Relaxed structures: HfV2H4

Biaxial strain was applied to HfV2H4 in the (100) plane. Positive strain is tensile. Indices refer to the conventional cell of the ordered crystal (I41/a). The atoms and the rest of the lattice relaxed, so that the only stress is the imposed one.

HfV2H4 (I41/a), relaxed in PBE (VASP):
{"group": "I4_1/a", "origin": 2, "cell": {"a": 5.416, "c": 7.831}, "sites": [["H", "16f", 0.1816, 0.4326, 0.3137], ["Hf", "4a", 0, 0.25, 0.125], ["V", "8d", 0, 0, 0.5]]}

HfV2H4 (I41/a), -2% biaxial strain in the (100) plane, relaxed in PBE (VASP):
{"group": "C2/c", "cell": {"a": 7.65, "b": 7.675, "c": 5.308, "beta": 133.69}, "sites": [["H", "8f", 0.1844, 0.1856, 0.6134], ["H", "8f", 0.1872, 0.4385, 0.7534], ["Hf", "4e", 0, 0.3746, 0.25], ["V", "4a", 0, 0, 0], ["V", "4c", 0.25, 0.25, 0]]}

HfV2H4 (I41/a), -1% biaxial strain in the (100) plane, relaxed in PBE (VASP):
{"group": "C2/c", "cell": {"a": 7.654, "b": 7.753, "c": 5.362, "beta": 134.35}, "sites": [["H", "8f", 0.183, 0.1859, 0.6139], ["H", "8f", 0.1849, 0.4374, 0.7523], ["Hf", "4e", 0, 0.3748, 0.25], ["V", "4a", 0, 0, 0], ["V", "4c", 0.25, 0.25, 0]]}

HfV2H4 (I41/a), +1% biaxial strain in the (100) plane, relaxed in PBE (VASP):
{"group": "C2/c", "cell": {"a": 7.652, "b": 7.91, "c": 5.361, "beta": 134.36}, "sites": [["H", "8f", 0.1807, 0.3148, 0.611], ["H", "8f", 0.1843, 0.0633, 0.7542], ["Hf", "4e", 0, 0.1253, 0.25], ["V", "4b", 0, 0.5, 0], ["V", "4c", 0.25, 0.25, 0]]}

HfV2H4 (I41/a), +2% biaxial strain in the (100) plane, relaxed in PBE (VASP):
{"group": "C2/c", "cell": {"a": 7.647, "b": 7.988, "c": 5.307, "beta": 133.74}, "sites": [["H", "8f", 0.1799, 0.3158, 0.608], ["H", "8f", 0.1859, 0.063, 0.7573], ["Hf", "4e", 0, 0.1255, 0.25], ["V", "4b", 0, 0.5, 0], ["V", "4c", 0.25, 0.25, 0]]}

HfV2H4 (I41/a), +2% biaxial strain in the (100) plane, other dimensions held, relaxed in PBE (VASP):
{"group": "C2/c", "cell": {"a": 7.737, "b": 7.988, "c": 5.416, "beta": 134.43}, "sites": [["H", "8f", 0.1807, 0.1851, 0.2498], ["H", "8f", 0.1849, 0.4365, 0.1148], ["Hf", "4e", 0, 0.3747, 0.25], ["V", "4a", 0, 0, 0], ["V", "4c", 0.25, 0.25, 0]]}
